HfZrSn2S8 (Pm)

The starting structure is that of SnS2 (P-3m1), with 1/4 of the Sn replaced by Hf and 1/4 of the Sn replaced by Zr in one ordered arrangement.

PBE+D3(BJ): plane-wave DFT (our DFT code), gave the structure
HSE06@PBE: hybrid DFT (GPAW), at the PBE+D3(BJ) geometry
PET-OMAD-S+D3(BJ): machine-learned potential, relaxed for itself

Computing times, on virtual CPUs of a shared Intel Xeon (Granite Rapids) server
Method | k-points | One run
PBE+D3(BJ) (our DFT code) | 3×7×3 | 1.9 min on 1 CPU
r2SCAN+D3(BJ) (our DFT code) | 3×7×3 | 1.7 min on 1 CPU
HSE06@PBE (GPAW) | 2×4×2 | not given
PET-OMAD-S+D3(BJ) | n/a | under 1 s on 1 CPU
One run is the wall time to compute the 12-atom cell from scratch, at fixed geometry with those k-points, plus any analysis of its bands, orbitals and charges, which differs between methods.

The formation energy's elemental references include the S8 molecule.

The crystal is monoclinic (Pm). Its primitive cell in extended XYZ format, in Å:
12
Lattice="8.5476 0 -0.2933 0 3.6406 0 -0.4764 0 8.6318" pbc="T T T"
S 6.361 1.82 8.005
S 5.845 1.82 4.44
S -0.025 0 6.14
S 8.018 0 2.236
S 2.273 1.82 3.857
S 1.776 1.82 0.35
S 4.489 0 1.595
S 3.549 0 6.735
Zr 6.242 1.82 1.824
Sn 1.757 1.82 6.396
Sn 4.067 0 4.195
Hf 0.039 0 0.089

Band gap (eV): PBE+D3(BJ) gives 0.84, HSE06@PBE gives 1.74
Formation energy (eV/atom): PBE+D3(BJ) gives −1.086, PET-OMAD-S+D3(BJ) gives −1.123
Volume per atom (Å³): PBE+D3(BJ) gives 22.34, PET-OMAD-S+D3(BJ) gives 20.82
Bulk modulus (GPa): PET-OMAD-S+D3(BJ) gives 45
Harmonic-mean electron mass (m_e): PBE+D3(BJ) gives 0.743

In PBE+D3(BJ) the gap is indirect; the valence edge is mainly S p.

At 0 K, PET-OMAD-S+D3(BJ) finds no imaginary vibration in a supercell of 24 atoms.